Relaxed structures: HfPdAgIn

In HfPdAgIn, every In atom was replaced by Al, Zn or Cd. Each began in the structure of HfPdAgIn, and the atoms and the lattice relaxed within its symmetry.

HfPdAgIn (F-43m), relaxed in vdW-DF-cx (VASP):
{"group": "F-43m", "cell": {"a": 6.584}, "sites": [["Ag", "4d", 0.25, 0.25, 0.75], ["Hf", "4a", 0, 0, 0], ["In", "4b", 0, 0, 0.5], ["Pd", "4c", 0.25, 0.25, 0.25]]}

HfPdAgIn (F-43m), relaxed in rMS-RPBEl (VASP):
{"group": "F-43m", "cell": {"a": 6.62}, "sites": [["Ag", "4d", 0.25, 0.25, 0.75], ["Hf", "4a", 0, 0, 0], ["In", "4b", 0, 0, 0.5], ["Pd", "4c", 0.25, 0.25, 0.25]]}

HfPdAgIn (F-43m), relaxed in sX-LDA (VASP):
{"group": "F-43m", "cell": {"a": 6.542}, "sites": [["Ag", "4d", 0.25, 0.25, 0.75], ["Hf", "4a", 0, 0, 0], ["In", "4b", 0, 0, 0.5], ["Pd", "4c", 0.25, 0.25, 0.25]]}

HfPdAgAl (F-43m), relaxed in vdW-DF-cx (VASP):
{"group": "F-43m", "cell": {"a": 6.437}, "sites": [["Ag", "4d", 0.25, 0.25, 0.75], ["Al", "4b", 0, 0, 0.5], ["Hf", "4a", 0, 0, 0], ["Pd", "4c", 0.25, 0.25, 0.25]]}

HfPdAgAl (F-43m), relaxed in rMS-RPBEl (VASP):
{"group": "F-43m", "cell": {"a": 6.464}, "sites": [["Ag", "4d", 0.25, 0.25, 0.75], ["Al", "4b", 0, 0, 0.5], ["Hf", "4a", 0, 0, 0], ["Pd", "4c", 0.25, 0.25, 0.25]]}

HfPdAgAl (F-43m), relaxed in r2SCAN+rVV10 (VASP):
{"group": "F-43m", "cell": {"a": 6.441}, "sites": [["Ag", "4d", 0.25, 0.25, 0.75], ["Al", "4b", 0, 0, 0.5], ["Hf", "4a", 0, 0, 0], ["Pd", "4c", 0.25, 0.25, 0.25]]}

HfPdAgAl (F-43m), relaxed in sX-LDA (VASP):
{"group": "F-43m", "cell": {"a": 6.375}, "sites": [["Ag", "4d", 0.25, 0.25, 0.75], ["Al", "4b", 0, 0, 0.5], ["Hf", "4a", 0, 0, 0], ["Pd", "4c", 0.25, 0.25, 0.25]]}

HfPdAgZn (F-43m), unstable to distortion according to a learned potential, relaxed in PBEsol (our DFT code):
{"group": "F-43m", "cell": {"a": 6.395}, "sites": [["Ag", "4d", 0.25, 0.25, 0.75], ["Hf", "4a", 0, 0, 0], ["Pd", "4c", 0.25, 0.25, 0.25], ["Zn", "4b", 0, 0, 0.5]]}

HfPdAgZn (F-43m), unstable to distortion according to a learned potential, relaxed in vdW-DF-cx (VASP):
{"group": "F-43m", "cell": {"a": 6.4}, "sites": [["Ag", "4d", 0.25, 0.25, 0.75], ["Hf", "4a", 0, 0, 0], ["Pd", "4c", 0.25, 0.25, 0.25], ["Zn", "4b", 0, 0, 0.5]]}

HfPdAgZn (F-43m), unstable to distortion according to a learned potential, relaxed in rMS-RPBEl (VASP):
{"group": "F-43m", "cell": {"a": 6.431}, "sites": [["Ag", "4d", 0.25, 0.25, 0.75], ["Hf", "4a", 0, 0, 0], ["Pd", "4c", 0.25, 0.25, 0.25], ["Zn", "4b", 0, 0, 0.5]]}

HfPdAgZn (F-43m), unstable to distortion according to a learned potential, relaxed in r2SCAN+rVV10 (VASP):
{"group": "F-43m", "cell": {"a": 6.407}, "sites": [["Ag", "4d", 0.25, 0.25, 0.75], ["Hf", "4a", 0, 0, 0], ["Pd", "4c", 0.25, 0.25, 0.25], ["Zn", "4b", 0, 0, 0.5]]}

HfPdAgZn (F-43m), unstable to distortion according to a learned potential, relaxed in HSE06 (our DFT code):
{"group": "F-43m", "cell": {"a": 6.467}, "sites": [["Ag", "4d", 0.25, 0.25, 0.75], ["Hf", "4a", 0, 0, 0], ["Pd", "4c", 0.25, 0.25, 0.25], ["Zn", "4b", 0, 0, 0.5]]}

HfPdAgCd (F-43m), unstable to distortion according to a learned potential, relaxed in PBEsol (our DFT code):
{"group": "F-43m", "cell": {"a": 6.548}, "sites": [["Ag", "4d", 0.25, 0.25, 0.75], ["Cd", "4b", 0, 0, 0.5], ["Hf", "4a", 0, 0, 0], ["Pd", "4c", 0.25, 0.25, 0.25]]}

HfPdAgCd (F-43m), unstable to distortion according to a learned potential, relaxed in vdW-DF-cx (VASP):
{"group": "F-43m", "cell": {"a": 6.555}, "sites": [["Ag", "4d", 0.25, 0.25, 0.75], ["Cd", "4b", 0, 0, 0.5], ["Hf", "4a", 0, 0, 0], ["Pd", "4c", 0.25, 0.25, 0.25]]}

HfPdAgCd (F-43m), unstable to distortion according to a learned potential, relaxed in rMS-RPBEl (VASP):
{"group": "F-43m", "cell": {"a": 6.593}, "sites": [["Ag", "4d", 0.25, 0.25, 0.75], ["Cd", "4b", 0, 0, 0.5], ["Hf", "4a", 0, 0, 0], ["Pd", "4c", 0.25, 0.25, 0.25]]}

HfPdAgCd (F-43m), unstable to distortion according to a learned potential, relaxed in r2SCAN+rVV10 (VASP):
{"group": "F-43m", "cell": {"a": 6.571}, "sites": [["Ag", "4d", 0.25, 0.25, 0.75], ["Cd", "4b", 0, 0, 0.5], ["Hf", "4a", 0, 0, 0], ["Pd", "4c", 0.25, 0.25, 0.25]]}

HfPdAgCd (F-43m), unstable to distortion according to a learned potential, relaxed in HSE06 (our DFT code):
{"group": "F-43m", "cell": {"a": 6.62}, "sites": [["Ag", "4d", 0.25, 0.25, 0.75], ["Cd", "4b", 0, 0, 0.5], ["Hf", "4a", 0, 0, 0], ["Pd", "4c", 0.25, 0.25, 0.25]]}

HfPdAgAl (F-43m), held on the lattice of HfPdAgIn, relaxed in r2SCAN (our DFT code):
{"group": "F-43m", "cell": {"a": 6.625}, "sites": [["Ag", "4d", 0.25, 0.25, 0.75], ["Al", "4b", 0, 0, 0.5], ["Hf", "4a", 0, 0, 0], ["Pd", "4c", 0.25, 0.25, 0.25]]}

HfPdAgAl (F-43m), held on the lattice of HfPdAgIn, relaxed in PBEsol (our DFT code):
{"group": "F-43m", "cell": {"a": 6.581}, "sites": [["Ag", "4d", 0.25, 0.25, 0.75], ["Al", "4b", 0, 0, 0.5], ["Hf", "4a", 0, 0, 0], ["Pd", "4c", 0.25, 0.25, 0.25]]}

HfPdAgAl (F-43m), held on the lattice of HfPdAgIn, relaxed in vdW-DF-cx (VASP):
{"group": "F-43m", "cell": {"a": 6.584}, "sites": [["Ag", "4d", 0.25, 0.25, 0.75], ["Al", "4b", 0, 0, 0.5], ["Hf", "4a", 0, 0, 0], ["Pd", "4c", 0.25, 0.25, 0.25]]}

HfPdAgAl (F-43m), held on the lattice of HfPdAgIn, relaxed in rMS-RPBEl (VASP):
{"group": "F-43m", "cell": {"a": 6.62}, "sites": [["Ag", "4d", 0.25, 0.25, 0.75], ["Al", "4b", 0, 0, 0.5], ["Hf", "4a", 0, 0, 0], ["Pd", "4c", 0.25, 0.25, 0.25]]}

HfPdAgAl (F-43m), held on the lattice of HfPdAgIn, relaxed in r2SCAN+rVV10 (VASP):
{"group": "F-43m", "cell": {"a": 6.598}, "sites": [["Ag", "4d", 0.25, 0.25, 0.75], ["Al", "4b", 0, 0, 0.5], ["Hf", "4a", 0, 0, 0], ["Pd", "4c", 0.25, 0.25, 0.25]]}

HfPdAgAl (F-43m), held on the lattice of HfPdAgIn, relaxed in HSE06 (our DFT code):
{"group": "F-43m", "cell": {"a": 6.639}, "sites": [["Ag", "4d", 0.25, 0.25, 0.75], ["Al", "4b", 0, 0, 0.5], ["Hf", "4a", 0, 0, 0], ["Pd", "4c", 0.25, 0.25, 0.25]]}
